Relaxed structures: SnSSe

Biaxial strain was applied to SnSSe in the (0001) plane. Positive strain is tensile. The atoms and the rest of the lattice relaxed, so that the only stress is the imposed one.

SnSSe (P3m1), relaxed in r2SCAN+D3(BJ) (VASP):
{"group": "P3m1", "cell": {"a": 3.743, "c": 30.415}, "sites": [["S", "1a", 0, 0, 0.0468], ["S", "1a", 0, 0, 0.2471], ["S", "1b", "1/3", "2/3", 0.5522], ["S", "1b", "1/3", "2/3", 0.7522], ["S", "1b", "1/3", "2/3", 0.9526], ["Se", "1a", 0, 0, 0.4522], ["Se", "1a", 0, 0, 0.652], ["Se", "1a", 0, 0, 0.852], ["Se", "1b", "1/3", "2/3", 0.1473], ["Se", "1b", "1/3", "2/3", 0.347], ["Sn", "1c", "2/3", "1/3", 0.1998], ["Sn", "1c", "2/3", "1/3", 0.3997], ["Sn", "1c", "2/3", "1/3", 0.5996], ["Sn", "1c", "2/3", "1/3", 0.7996], ["Sn", "1c", "2/3", "1/3", 0.9997]]}

SnSSe (P3m1), relaxed in rev-vdW-DF2 (VASP):
{"group": "P3m1", "cell": {"a": 3.776, "c": 29.918}, "sites": [["S", "1a", 0, 0, 0.0484], ["S", "1a", 0, 0, 0.249], ["S", "1b", "1/3", "2/3", 0.5504], ["S", "1b", "1/3", "2/3", 0.7504], ["S", "1b", "1/3", "2/3", 0.9511], ["Se", "1a", 0, 0, 0.454], ["Se", "1a", 0, 0, 0.6535], ["Se", "1a", 0, 0, 0.8535], ["Se", "1b", "1/3", "2/3", 0.1459], ["Se", "1b", "1/3", "2/3", 0.3454], ["Sn", "1c", "2/3", "1/3", 0.2], ["Sn", "1c", "2/3", "1/3", 0.3997], ["Sn", "1c", "2/3", "1/3", 0.5994], ["Sn", "1c", "2/3", "1/3", 0.7994], ["Sn", "1c", "2/3", "1/3", 0.9998]]}

SnSSe (P3m1), -2.4% biaxial strain in the (0001) plane, relaxed in r2SCAN+D3(BJ) (VASP):
{"group": "P3m1", "cell": {"a": 3.653, "c": 30.963}, "sites": [["S", "1a", 0, 0, 0.047], ["S", "1a", 0, 0, 0.2474], ["S", "1b", "1/3", "2/3", 0.552], ["S", "1b", "1/3", "2/3", 0.7519], ["S", "1b", "1/3", "2/3", 0.9524], ["Se", "1a", 0, 0, 0.4523], ["Se", "1a", 0, 0, 0.652], ["Se", "1a", 0, 0, 0.8519], ["Se", "1b", "1/3", "2/3", 0.1474], ["Se", "1b", "1/3", "2/3", 0.3471], ["Sn", "1c", "2/3", "1/3", 0.1999], ["Sn", "1c", "2/3", "1/3", 0.3997], ["Sn", "1c", "2/3", "1/3", 0.5996], ["Sn", "1c", "2/3", "1/3", 0.7995], ["Sn", "1c", "2/3", "1/3", 0.9997]]}

SnSSe (P3m1), -2.4% biaxial strain in the (0001) plane, relaxed in rev-vdW-DF2 (VASP):
{"group": "P3m1", "cell": {"a": 3.686, "c": 30.609}, "sites": [["S", "1a", 0, 0, 0.0483], ["S", "1a", 0, 0, 0.2486], ["S", "1b", "1/3", "2/3", 0.5508], ["S", "1b", "1/3", "2/3", 0.7507], ["S", "1b", "1/3", "2/3", 0.9512], ["Se", "1a", 0, 0, 0.4537], ["Se", "1a", 0, 0, 0.6534], ["Se", "1a", 0, 0, 0.8534], ["Se", "1b", "1/3", "2/3", 0.1459], ["Se", "1b", "1/3", "2/3", 0.3456], ["Sn", "1c", "2/3", "1/3", 0.1998], ["Sn", "1c", "2/3", "1/3", 0.3997], ["Sn", "1c", "2/3", "1/3", 0.5996], ["Sn", "1c", "2/3", "1/3", 0.7996], ["Sn", "1c", "2/3", "1/3", 0.9997]]}

SnSSe (P3m1), -1.2% biaxial strain in the (0001) plane, relaxed in r2SCAN+D3(BJ) (VASP):
{"group": "P3m1", "cell": {"a": 3.698, "c": 30.699}, "sites": [["S", "1a", 0, 0, 0.0469], ["S", "1a", 0, 0, 0.2472], ["S", "1b", "1/3", "2/3", 0.5522], ["S", "1b", "1/3", "2/3", 0.7521], ["S", "1b", "1/3", "2/3", 0.9525], ["Se", "1a", 0, 0, 0.4523], ["Se", "1a", 0, 0, 0.652], ["Se", "1a", 0, 0, 0.852], ["Se", "1b", "1/3", "2/3", 0.1474], ["Se", "1b", "1/3", "2/3", 0.3471], ["Sn", "1c", "2/3", "1/3", 0.1998], ["Sn", "1c", "2/3", "1/3", 0.3997], ["Sn", "1c", "2/3", "1/3", 0.5996], ["Sn", "1c", "2/3", "1/3", 0.7996], ["Sn", "1c", "2/3", "1/3", 0.9997]]}

SnSSe (P3m1), -1.2% biaxial strain in the (0001) plane, relaxed in rev-vdW-DF2 (VASP):
{"group": "P3m1", "cell": {"a": 3.731, "c": 30.276}, "sites": [["S", "1a", 0, 0, 0.0483], ["S", "1a", 0, 0, 0.2487], ["S", "1b", "1/3", "2/3", 0.5507], ["S", "1b", "1/3", "2/3", 0.7506], ["S", "1b", "1/3", "2/3", 0.9512], ["Se", "1a", 0, 0, 0.4538], ["Se", "1a", 0, 0, 0.6535], ["Se", "1a", 0, 0, 0.8535], ["Se", "1b", "1/3", "2/3", 0.1459], ["Se", "1b", "1/3", "2/3", 0.3455], ["Sn", "1c", "2/3", "1/3", 0.1998], ["Sn", "1c", "2/3", "1/3", 0.3997], ["Sn", "1c", "2/3", "1/3", 0.5996], ["Sn", "1c", "2/3", "1/3", 0.7995], ["Sn", "1c", "2/3", "1/3", 0.9998]]}

SnSSe (P3m1), +1.2% biaxial strain in the (0001) plane, relaxed in r2SCAN+D3(BJ) (VASP):
{"group": "P3m1", "cell": {"a": 3.788, "c": 30.107}, "sites": [["S", "1a", 0, 0, 0.0467], ["S", "1a", 0, 0, 0.2471], ["S", "1b", "1/3", "2/3", 0.5523], ["S", "1b", "1/3", "2/3", 0.7522], ["S", "1b", "1/3", "2/3", 0.9526], ["Se", "1a", 0, 0, 0.4523], ["Se", "1a", 0, 0, 0.6521], ["Se", "1a", 0, 0, 0.852], ["Se", "1b", "1/3", "2/3", 0.1473], ["Se", "1b", "1/3", "2/3", 0.347], ["Sn", "1c", "2/3", "1/3", 0.1997], ["Sn", "1c", "2/3", "1/3", 0.3997], ["Sn", "1c", "2/3", "1/3", 0.5997], ["Sn", "1c", "2/3", "1/3", 0.7996], ["Sn", "1c", "2/3", "1/3", 0.9997]]}

SnSSe (P3m1), +1.2% biaxial strain in the (0001) plane, relaxed in rev-vdW-DF2 (VASP):
{"group": "P3m1", "cell": {"a": 3.822, "c": 29.508}, "sites": [["S", "1a", 0, 0, 0.0486], ["S", "1a", 0, 0, 0.2492], ["S", "1b", "1/3", "2/3", 0.5502], ["S", "1b", "1/3", "2/3", 0.7502], ["S", "1b", "1/3", "2/3", 0.951], ["Se", "1a", 0, 0, 0.4542], ["Se", "1a", 0, 0, 0.6537], ["Se", "1a", 0, 0, 0.8537], ["Se", "1b", "1/3", "2/3", 0.1457], ["Se", "1b", "1/3", "2/3", 0.3451], ["Sn", "1c", "2/3", "1/3", 0.2], ["Sn", "1c", "2/3", "1/3", 0.3997], ["Sn", "1c", "2/3", "1/3", 0.5994], ["Sn", "1c", "2/3", "1/3", 0.7994], ["Sn", "1c", "2/3", "1/3", 0.9998]]}

SnSSe (P3m1), +2.4% biaxial strain in the (0001) plane, relaxed in r2SCAN+D3(BJ) (VASP):
{"group": "P3m1", "cell": {"a": 3.833, "c": 29.767}, "sites": [["S", "1a", 0, 0, 0.0468], ["S", "1a", 0, 0, 0.2473], ["S", "1b", "1/3", "2/3", 0.5521], ["S", "1b", "1/3", "2/3", 0.7521], ["S", "1b", "1/3", "2/3", 0.9526], ["Se", "1a", 0, 0, 0.4524], ["Se", "1a", 0, 0, 0.652], ["Se", "1a", 0, 0, 0.852], ["Se", "1b", "1/3", "2/3", 0.1473], ["Se", "1b", "1/3", "2/3", 0.3469], ["Sn", "1c", "2/3", "1/3", 0.1999], ["Sn", "1c", "2/3", "1/3", 0.3997], ["Sn", "1c", "2/3", "1/3", 0.5996], ["Sn", "1c", "2/3", "1/3", 0.7996], ["Sn", "1c", "2/3", "1/3", 0.9997]]}

SnSSe (P3m1), +2.4% biaxial strain in the (0001) plane, relaxed in rev-vdW-DF2 (VASP):
{"group": "P3m1", "cell": {"a": 3.867, "c": 29.056}, "sites": [["S", "1a", 0, 0, 0.0488], ["S", "1a", 0, 0, 0.2495], ["S", "1b", "1/3", "2/3", 0.55], ["S", "1b", "1/3", "2/3", 0.7499], ["S", "1b", "1/3", "2/3", 0.9507], ["Se", "1a", 0, 0, 0.4546], ["Se", "1a", 0, 0, 0.654], ["Se", "1a", 0, 0, 0.854], ["Se", "1b", "1/3", "2/3", 0.1454], ["Se", "1b", "1/3", "2/3", 0.3447], ["Sn", "1c", "2/3", "1/3", 0.2001], ["Sn", "1c", "2/3", "1/3", 0.3997], ["Sn", "1c", "2/3", "1/3", 0.5994], ["Sn", "1c", "2/3", "1/3", 0.7994], ["Sn", "1c", "2/3", "1/3", 0.9998]]}

SnSSe (P3m1), +2.4% biaxial strain in the (0001) plane, other dimensions held, relaxed in r2SCAN+D3(BJ) (VASP):
{"group": "P3m1", "cell": {"a": 3.833, "c": 30.418}, "sites": [["S", "1a", 0, 0, 0.0459], ["S", "1a", 0, 0, 0.2464], ["S", "1b", "1/3", "2/3", 0.553], ["S", "1b", "1/3", "2/3", 0.7529], ["S", "1b", "1/3", "2/3", 0.9535], ["Se", "1a", 0, 0, 0.4515], ["Se", "1a", 0, 0, 0.651], ["Se", "1a", 0, 0, 0.8509], ["Se", "1b", "1/3", "2/3", 0.1484], ["Se", "1b", "1/3", "2/3", 0.348], ["Sn", "1c", "2/3", "1/3", 0.1999], ["Sn", "1c", "2/3", "1/3", 0.3998], ["Sn", "1c", "2/3", "1/3", 0.5996], ["Sn", "1c", "2/3", "1/3", 0.7994], ["Sn", "1c", "2/3", "1/3", 0.9997]]}

SnSSe (P3m1), +2.4% biaxial strain in the (0001) plane, other dimensions held, relaxed in rev-vdW-DF2 (VASP):
{"group": "P3m1", "cell": {"a": 3.867, "c": 29.914}, "sites": [["S", "1a", 0, 0, 0.0471], ["S", "1a", 0, 0, 0.2484], ["S", "1b", "1/3", "2/3", 0.5514], ["S", "1b", "1/3", "2/3", 0.7508], ["S", "1b", "1/3", "2/3", 0.9516], ["Se", "1a", 0, 0, 0.4537], ["Se", "1a", 0, 0, 0.6527], ["Se", "1a", 0, 0, 0.8522], ["Se", "1b", "1/3", "2/3", 0.147], ["Se", "1b", "1/3", "2/3", 0.3467], ["Sn", "1c", "2/3", "1/3", 0.2003], ["Sn", "1c", "2/3", "1/3", 0.4002], ["Sn", "1c", "2/3", "1/3", 0.5995], ["Sn", "1c", "2/3", "1/3", 0.799], ["Sn", "1c", "2/3", "1/3", 0.9994]]}
